Relaxed structures: CsMg4As3

In CsMg4As3, every Mg atom was replaced by Be, Ca or Cd. Each began in the structure of CsMg4As3, and the atoms and the lattice relaxed within its symmetry.

CsMg4As3 (P4/mmm), relaxed in SCAN+rVV10 (VASP):
{"group": "P4/mmm", "cell": {"a": 4.448, "c": 10.72}, "sites": [["As", "1b", 0, 0, 0.5], ["As", "2h", 0.5, 0.5, 0.2186], ["Cs", "1a", 0, 0, 0], ["Mg", "4i", 0, 0.5, 0.3436]]}

CsBe4As3 (P4/mmm), relaxed in SCAN+rVV10 (VASP):
{"group": "P4/mmm", "cell": {"a": 3.796, "c": 10.328}, "sites": [["As", "1b", 0, 0, 0.5], ["As", "2h", 0.5, 0.5, 0.2411], ["Be", "4i", 0, 0.5, 0.3585], ["Cs", "1a", 0, 0, 0]]}

CsCa4As3 (P4/mmm), relaxed in PBEsol (VASP):
{"group": "P4/mmm", "cell": {"a": 5.026, "c": 11.08}, "sites": [["As", "1b", 0, 0, 0.5], ["As", "2h", 0.5, 0.5, 0.2184], ["Ca", "4i", 0, 0.5, 0.3384], ["Cs", "1a", 0, 0, 0]]}

CsCa4As3 (P4/mmm), relaxed in SCAN+rVV10 (VASP):
{"group": "P4/mmm", "cell": {"a": 5.052, "c": 11.089}, "sites": [["As", "1b", 0, 0, 0.5], ["As", "2h", 0.5, 0.5, 0.2179], ["Ca", "4i", 0, 0.5, 0.3374], ["Cs", "1a", 0, 0, 0]]}

CsCd4As3 (P4/mmm), relaxed in r2SCAN (VASP):
{"group": "P4/mmm", "cell": {"a": 4.536, "c": 10.926}, "sites": [["As", "1b", 0, 0, 0.5], ["As", "2h", 0.5, 0.5, 0.2018], ["Cd", "4i", 0, 0.5, 0.3378], ["Cs", "1a", 0, 0, 0]]}

CsCd4As3 (P4/mmm), relaxed in PBEsol (VASP):
{"group": "P4/mmm", "cell": {"a": 4.485, "c": 10.682}, "sites": [["As", "1b", 0, 0, 0.5], ["As", "2h", 0.5, 0.5, 0.1947], ["Cd", "4i", 0, 0.5, 0.3356], ["Cs", "1a", 0, 0, 0]]}

CsCd4As3 (P4/mmm), relaxed in SCAN+rVV10 (VASP):
{"group": "P4/mmm", "cell": {"a": 4.498, "c": 10.786}, "sites": [["As", "1b", 0, 0, 0.5], ["As", "2h", 0.5, 0.5, 0.199], ["Cd", "4i", 0, 0.5, 0.3377], ["Cs", "1a", 0, 0, 0]]}
